Relaxed structures: MoPt3S8

In MoPt3S8, every Mo atom was replaced by Ti, V, W or Re. Each began in the structure of MoPt3S8, and the atoms and the lattice relaxed within its symmetry.

MoPt3S8 (C2/m), spin-polarized, not the ground state, unstable to distortion according to a learned potential, relaxed in r2SCAN+rVV10:
{"group": "C2/m", "cell": {"a": 12.262, "b": 3.496, "c": 12.251, "beta": 119.6}, "sites": [["Mo", "2c", 0, 0, 0.5], ["Pt", "2b", 0, 0.5, 0], ["Pt", "4i", 0.249, 0, 0.2491], ["S", "4i", 0.0251, 0, 0.1425], ["S", "4i", 0.0257, 0.5, 0.6519], ["S", "4i", 0.2241, 0.5, 0.1066], ["S", "4i", 0.2317, 0, 0.6088]]}

TiPt3S8 (C2/m), unstable to distortion according to a learned potential, relaxed in r2SCAN+rVV10:
{"group": "C2/m", "cell": {"a": 12.649, "b": 3.513, "c": 11.972, "beta": 119.51}, "sites": [["Pt", "2b", 0, 0.5, 0], ["Pt", "4i", 0.0018, 0, 0.256], ["S", "4i", 0.1124, 0.5, 0.888], ["S", "4i", 0.1135, 0, 0.1439], ["S", "4i", 0.1239, 0.5, 0.3962], ["S", "4i", 0.1262, 0, 0.6464], ["Ti", "2d", 0, 0.5, 0.5]]}

VPt3S8 (C2/m), spin-polarized, unstable to distortion according to a learned potential, relaxed in r2SCAN+rVV10:
{"group": "C2/m", "cell": {"a": 12.021, "b": 3.509, "c": 11.959, "beta": 119.03}, "sites": [["Pt", "2b", 0, 0.5, 0], ["Pt", "4i", 0.248, 0.5, 0.7463], ["S", "4i", 0.0199, 0.5, 0.6461], ["S", "4i", 0.0245, 0, 0.1449], ["S", "4i", 0.2273, 0.5, 0.1082], ["S", "4i", 0.2282, 0, 0.6029], ["V", "2c", 0, 0, 0.5]]}

WPt3S8 (C2/m), unstable to distortion according to a learned potential, relaxed in r2SCAN+rVV10:
{"group": "C2/m", "cell": {"a": 12.256, "b": 3.499, "c": 12.199, "beta": 119.68}, "sites": [["Pt", "2b", 0, 0.5, 0], ["Pt", "4i", 0.0007, 0, 0.7497], ["S", "4i", 0.1156, 0, 0.1428], ["S", "4i", 0.1194, 0.5, 0.8932], ["S", "4i", 0.1215, 0.5, 0.3951], ["S", "4i", 0.1275, 0, 0.6466], ["W", "2d", 0, 0.5, 0.5]]}
